Relaxed structures: CuAgBr2

A uniaxial stress strained CuAgBr2 along [0001]. Positive strain is tensile. Indices refer to the conventional cell of the ordered crystal (R3m). The atoms and the rest of the lattice relaxed, so that the only stress is the imposed one.

CuAgBr2 (R3m), -1% uniaxial strain along [0001], relaxed in PBEsol (GPAW):
{"group": "R3m", "cell": {"a": 4.086, "c": 20.845}, "sites": [["Ag", "3a", 0, 0, 0.4938], ["Br", "3a", 0, 0, 0.3686], ["Br", "3a", 0, 0, 0.8857], ["Cu", "3a", 0, 0, 0.0019]]}

CuAgBr2 (R3m), -2% uniaxial strain along [0001], relaxed in PBEsol (GPAW):
{"group": "R3m", "cell": {"a": 4.104, "c": 20.634}, "sites": [["Ag", "3a", 0, 0, 0.4943], ["Br", "3a", 0, 0, 0.368], ["Br", "3a", 0, 0, 0.8851], ["Cu", "3a", 0, 0, 0.0026]]}

CuAgBr2 (R3m), -3% uniaxial strain along [0001], relaxed in PBEsol (GPAW):
{"group": "R3m", "cell": {"a": 4.123, "c": 20.424}, "sites": [["Ag", "3a", 0, 0, 0.4949], ["Br", "3a", 0, 0, 0.3672], ["Br", "3a", 0, 0, 0.8845], ["Cu", "3a", 0, 0, 0.0034]]}

CuAgBr2 (R3m), -3% uniaxial strain along [0001], other dimensions held, relaxed in PBEsol (GPAW):
{"group": "R3m", "cell": {"a": 4.067, "c": 20.424}, "sites": [["Ag", "3a", 0, 0, 0.4939], ["Br", "3a", 0, 0, 0.3676], ["Br", "3a", 0, 0, 0.8852], ["Cu", "3a", 0, 0, 0.0032]]}
